Relaxed structures: Mg3Zn2CdO6

Films of Mg3Zn2CdO6 with (10-10) faces were cut to different thicknesses. Each has the bulk's composition, and bare surfaces. Indices refer to the conventional cell of the ordered crystal (P31m). On the hexagonal axes of the simpler crystal in which Cd and Zn aren't told apart, (10-10) is of the type {11-20}. The in-plane lattice was held at the bulk's, and all atoms relaxed.

The (10-10) surface of Mg3Zn2CdO6 (P31m), 5.0 Å film, relaxed in r2SCAN:
12
Lattice="5.7475 0 0 0 5.2349 0 0 0 16.6111" pbc="T T F"
O 4.834 3.329 6.475
O 0.989 0.699 6.732
Mg 4.984 5.197 6.74
Zn 0.734 2.533 6.838
Mg 1.959 0.074 8.306
O 3.899 0.459 8.306
Cd 3.806 2.696 8.306
O 1.741 3.354 8.306
Zn 0.734 2.533 9.773
O 0.989 0.699 9.879
Mg 4.984 5.197 9.871
O 4.834 3.329 10.136

The (10-10) surface of Mg3Zn2CdO6 (P31m), 5.0 Å film, relaxed in PBEsol:
12
Lattice="5.7516 0 0 0 5.2265 0 0 0 16.6111" pbc="T T F"
O 4.829 3.317 6.467
O 1 0.697 6.718
Mg 4.992 5.191 6.742
Zn 0.717 2.522 6.856
Mg 1.964 0.083 8.306
O 3.905 0.471 8.306
Cd 3.813 2.699 8.306
O 1.75 3.345 8.306
Zn 0.717 2.522 9.755
O 1 0.697 9.893
Mg 4.992 5.191 9.869
O 4.829 3.317 10.144

The (10-10) surface of Mg3Zn2CdO6 (P31m), 10.0 Å film, relaxed in r2SCAN:
24
Lattice="5.7475 0 0 0 5.2349 0 0 0 21.5922" pbc="T T F"
O 4.836 3.326 6.43
O 0.943 0.699 6.786
Mg 4.952 5.186 6.752
Zn 0.72 2.539 6.886
Cd 3.813 2.674 8.226
Mg 1.921 0.055 8.319
O 3.863 0.444 8.304
O 1.747 3.33 8.318
Mg 4.85 0.043 9.996
O 0.996 0.647 9.99
Zn 0.97 2.624 10.005
O 4.875 3.3 10.069
O 2.001 3.3 11.523
Mg 1.977 0.043 11.596
O 3.87 0.647 11.602
Zn 3.843 2.624 11.587
Mg 4.794 0.055 13.273
O 0.989 0.444 13.288
O 4.621 3.33 13.274
Cd 0.939 2.674 13.367
Zn 3.593 2.539 14.707
O 3.817 0.699 14.806
Mg 2.078 5.186 14.84
O 1.962 3.326 15.163

The (10-10) surface of Mg3Zn2CdO6 (P31m), 10.0 Å film, relaxed in PBEsol:
24
Lattice="5.7516 0 0 0 5.2265 0 0 0 21.5922" pbc="T T F"
O 4.832 3.31 6.421
O 0.955 0.694 6.766
Mg 4.96 5.177 6.75
Zn 0.703 2.525 6.907
Cd 3.816 2.673 8.221
Mg 1.925 0.062 8.315
O 3.868 0.453 8.299
O 1.754 3.32 8.321
Mg 4.854 0.051 9.992
O 0.998 0.649 9.989
Zn 0.969 2.622 10.008
O 4.876 3.291 10.064
O 2 3.291 11.528
Mg 1.978 0.051 11.6
O 3.874 0.649 11.604
Zn 3.845 2.622 11.585
Mg 4.801 0.062 13.277
O 0.992 0.453 13.293
O 4.63 3.32 13.271
Cd 0.94 2.673 13.371
Zn 3.579 2.525 14.686
O 3.831 0.694 14.826
Mg 2.084 5.177 14.842
O 1.956 3.31 15.171

The (10-10) surface of Mg3Zn2CdO6 (P31m), 14.9 Å film, relaxed in r2SCAN:
36
Lattice="5.7475 0 0 0 5.2349 0 0 0 26.5732" pbc="T T F"
O 4.817 3.326 6.436
O 0.928 0.697 6.787
Mg 4.936 5.185 6.765
Zn 0.705 2.538 6.873
Cd 3.805 2.674 8.24
Mg 1.907 0.054 8.319
O 3.85 0.443 8.321
O 1.738 3.33 8.3
Mg 4.837 0.041 10.014
O 0.984 0.645 9.993
Zn 0.963 2.62 9.981
O 4.873 3.296 10.079
O 2.02 3.305 11.477
Mg 1.966 0.041 11.599
O 3.858 0.64 11.632
Zn 3.855 2.621 11.614
Mg 4.774 0.04 13.287
O 0.982 0.436 13.287
Cd 0.979 2.67 13.287
O 4.636 3.302 13.287
O 3.858 0.64 14.941
Mg 1.966 0.041 14.974
Zn 3.855 2.621 14.959
O 2.02 3.305 15.096
O 4.873 3.296 16.494
Mg 4.837 0.041 16.559
O 0.984 0.645 16.581
Zn 0.963 2.62 16.592
Mg 1.907 0.054 18.254
O 3.85 0.443 18.252
Cd 3.805 2.674 18.334
O 1.738 3.33 18.273
Zn 0.705 2.538 19.7
O 0.928 0.697 19.786
Mg 4.936 5.185 19.808
O 4.817 3.326 20.137

The (10-10) surface of Mg3Zn2CdO6 (P31m), 14.9 Å film, relaxed in PBEsol:
36
Lattice="5.7516 0 0 0 5.2265 0 0 0 26.5732" pbc="T T F"
O 4.813 3.309 6.426
O 0.94 0.69 6.763
Mg 4.944 5.174 6.76
Zn 0.689 2.522 6.892
Cd 3.809 2.672 8.234
Mg 1.912 0.059 8.312
O 3.855 0.451 8.313
O 1.745 3.318 8.301
Mg 4.84 0.048 10.007
O 0.986 0.646 9.987
Zn 0.963 2.617 9.981
O 4.873 3.287 10.074
O 2.02 3.296 11.481
Mg 1.966 0.048 11.599
O 3.861 0.642 11.629
Zn 3.858 2.619 11.613
Mg 4.78 0.048 13.287
O 0.983 0.447 13.287
Cd 0.977 2.67 13.287
O 4.642 3.293 13.287
O 3.861 0.642 14.944
Mg 1.966 0.048 14.974
Zn 3.858 2.619 14.96
O 2.02 3.296 15.092
O 4.873 3.287 16.5
Mg 4.84 0.048 16.566
O 0.986 0.646 16.587
Zn 0.963 2.617 16.592
Mg 1.912 0.059 18.262
O 3.855 0.451 18.26
Cd 3.809 2.672 18.339
O 1.745 3.318 18.273
Zn 0.689 2.522 19.681
O 0.94 0.69 19.81
Mg 4.944 5.174 19.813
O 4.813 3.309 20.147
